Monoclinic PbGeBr4 from first principles

PbGeBr4 was derived from SrGeBr4 (C2) by replacing Sr by Pb, then relaxing it anew from a structure of space group P2/m.

Structure relaxed by r2SCAN+rVV10 in our DFT code. Also run on that structure: the hybrid HSE06 (VASP). Relaxed separately: rVV10 (our DFT code).

Computing times, on virtual CPUs of a shared AMD EPYC server
Method | k-points | One run
r2SCAN+rVV10 (our DFT code) | 4×6×3 | 36 s on 1 CPU
r2SCAN+rVV10 (VASP) | 4×6×3 | not given
rVV10 (our DFT code) | 4×6×3 | 23 s on 1 CPU
r2SCAN+rVV10+SOC (our DFT code) | 4×6×3 | 54 s on 1 CPU
SCAN+rVV10 (VASP) | 4×6×3 | not given
DD-r2SCANH (VASP) | 2×3×2 | not given
HSE06 (VASP) | 3×4×2 | not given
One run is the wall time to compute the 6-atom cell from scratch, at fixed geometry with those k-points, plus any analysis of its bands, orbitals and charges, which differs between methods. One run of DD-r2SCANH (VASP) leaves out the run for its permittivity. Semilocal runs correct the energies, forces and stresses of HSE06 (VASP) for a coarse k-mesh, and a single run's time leaves them out.

Spin-orbit coupling is left out of the properties listed below, though the crystal holds Pb. The formation energy's elemental references include the Br2 molecule. The HSE06 k-mesh is coarse, which can put its gap about 0.05 eV off.

data_PbGeBr4
_symmetry_space_group_name_H-M 'P2/m'
_symmetry_Int_Tables_number 10
_cell_length_a 6.326
_cell_length_b 4.155
_cell_length_c 7.315
_cell_angle_alpha 90
_cell_angle_beta 90.71
_cell_angle_gamma 90
loop_
_atom_site_label
_atom_site_fract_x
_atom_site_fract_y
_atom_site_fract_z
Ge1 0 0.5 0.5
Br1 0.2523 0 0.3538
Br2 0.7314 0.5 0.1873
Pb1 0 0 0

Property | Method and value
Band gap (eV) | r2SCAN+rVV10 gives 2.45, HSE06 gives 2.99, rVV10 gives 2.03
Formation energy (eV/atom) | r2SCAN+rVV10 gives −0.980, rVV10 gives −1.020
Volume per atom (Å³) | r2SCAN+rVV10 gives 32.04, rVV10 gives 32.60
Bulk modulus (GPa) | rVV10 gives 20

In r2SCAN+rVV10 the gap is indirect; the valence edge is mainly Br p and Ge s; the conduction edge is mainly Ge p and Pb p. Local-orbital LDA in the program CP2K disagrees on the volume per atom, giving 29.61 Å³.

At 0 K, rVV10 finds a vibration that is very soft or unstable, though local-orbital LDA in the program CP2K finds no imaginary vibration at the zone centre. In r2SCAN+rVV10 another structure, of space group C2, lies 9 meV/atom lower.